Relaxed structures: VAl3

Films of VAl3 with (100) faces were cut to different thicknesses. Each has the bulk's composition, and bare surfaces. The in-plane lattice was held at the bulk's, and all atoms relaxed.

The (100) surface of VAl3 (I4/mmm), 3.8 Å film, spin-polarized, relaxed in PBE (GPAW):
8
Lattice="8.3202 0 0 0 3.7725 0 0 0 14.8837" pbc="T T F"
Al 2.151 0 6.477
Al 6.17 0 6.477
Al 0 1.886 6.488
V 4.16 1.886 6.584
V 0 0 8.3
Al 4.16 0 8.396
Al 2.009 1.886 8.407
Al 6.311 1.886 8.407

The (100) surface of VAl3 (I4/mmm), 5.7 Å film, spin-polarized, relaxed in PBE (GPAW):
12
Lattice="8.3202 0 0 0 3.7725 0 0 0 16.7674" pbc="T T F"
Al 2.161 0 6.428
Al 6.16 0 6.428
Al 0 1.886 6.551
V 4.16 1.886 6.608
V 0 0 8.384
Al 4.16 0 8.384
Al 2.067 1.886 8.384
Al 6.254 1.886 8.384
Al 0 1.886 10.217
V 4.16 1.886 10.16
Al 2.161 0 10.339
Al 6.16 0 10.339

The (100) surface of VAl3 (I4/mmm), 7.5 Å film, spin-polarized, relaxed in PBE (GPAW):
16
Lattice="8.3202 0 0 0 3.7725 0 0 0 18.6511" pbc="T T F"
Al 2.153 0 6.419
Al 6.167 0 6.419
Al 0 1.886 6.512
V 4.16 1.886 6.616
V 0 0 8.373
Al 4.16 0 8.409
Al 2.066 1.886 8.355
Al 6.254 1.886 8.355
Al 0 1.886 10.242
Al 2.094 0 10.296
Al 6.226 0 10.296
V 4.16 1.886 10.278
V 0 0 12.035
Al 4.16 0 12.139
Al 2.007 1.886 12.232
Al 6.314 1.886 12.232

The (100) surface of VAl3 (I4/mmm), 9.4 Å film, relaxed in PBE (GPAW):
20
Lattice="8.3202 0 0 0 3.7725 0 0 0 20.5348" pbc="T T F"
Al 2.172 0 6.422
Al 6.149 0 6.422
Al 0 1.886 6.533
V 4.16 1.886 6.632
Al 2.074 1.886 8.346
Al 6.246 1.886 8.346
V 0 0 8.398
Al 4.16 0 8.395
Al 2.083 0 10.267
Al 6.237 0 10.267
Al 0 1.886 10.267
V 4.16 1.886 10.267
V 0 0 12.136
Al 4.16 0 12.14
Al 2.074 1.886 12.189
Al 6.246 1.886 12.189
V 4.16 1.886 13.903
Al 0 1.886 14.002
Al 2.172 0 14.113
Al 6.149 0 14.113
